Relaxed structures: ScTaPb2Ge2

Biaxial strain was applied to ScTaPb2Ge2 in the (100) plane. Positive strain is tensile. Indices refer to the conventional cell of the ordered crystal (C2). The atoms and the rest of the lattice relaxed, so that the only stress is the imposed one.

ScTaPb2Ge2 (C2), +1.5% biaxial strain in the (100) plane, relaxed in PBE (GPAW):
{"group": "C2", "cell": {"a": 5.632, "b": 9.531, "c": 5.546, "beta": 120.08}, "sites": [["Ge", "2a", 0, 0.8236, 0], ["Ge", "2b", 0, 0.569, 0.5], ["Pb", "2a", 0, 0.1675, 0], ["Pb", "2b", 0, 0.9192, 0.5], ["Sc", "2a", 0, 0.5084, 0], ["Ta", "2b", 0, 0.2621, 0.5]]}

ScTaPb2Ge2 (C2), +3% biaxial strain in the (100) plane, relaxed in PBE (GPAW):
{"group": "C2", "cell": {"a": 5.621, "b": 9.671, "c": 5.513, "beta": 118.85}, "sites": [["Ge", "2a", 0, 0.8214, 0], ["Ge", "2b", 0, 0.5714, 0.5], ["Pb", "2a", 0, 0.1667, 0], ["Pb", "2b", 0, 0.9207, 0.5], ["Sc", "2a", 0, 0.5035, 0], ["Ta", "2b", 0, 0.2662, 0.5]]}

ScTaPb2Ge2 (C2), +4.5% biaxial strain in the (100) plane, relaxed in PBE (GPAW):
{"group": "C2", "cell": {"a": 5.607, "b": 9.812, "c": 5.482, "beta": 117.57}, "sites": [["Ge", "2a", 0, 0.8196, 0], ["Ge", "2b", 0, 0.5738, 0.5], ["Pb", "2a", 0, 0.1657, 0], ["Pb", "2b", 0, 0.922, 0.5], ["Sc", "2a", 0, 0.498, 0], ["Ta", "2b", 0, 0.2709, 0.5]]}

ScTaPb2Ge2 (C2), +4.5% biaxial strain in the (100) plane, other dimensions held, relaxed in PBE (GPAW):
{"group": "C2", "cell": {"a": 5.704, "b": 9.812, "c": 5.637, "beta": 119.1}, "sites": [["Ge", "2a", 0, 0.821, 0], ["Ge", "2b", 0, 0.5681, 0.5], ["Pb", "2a", 0, 0.1692, 0], ["Pb", "2b", 0, 0.9204, 0.5], ["Sc", "2a", 0, 0.5054, 0], ["Ta", "2b", 0, 0.2659, 0.5]]}
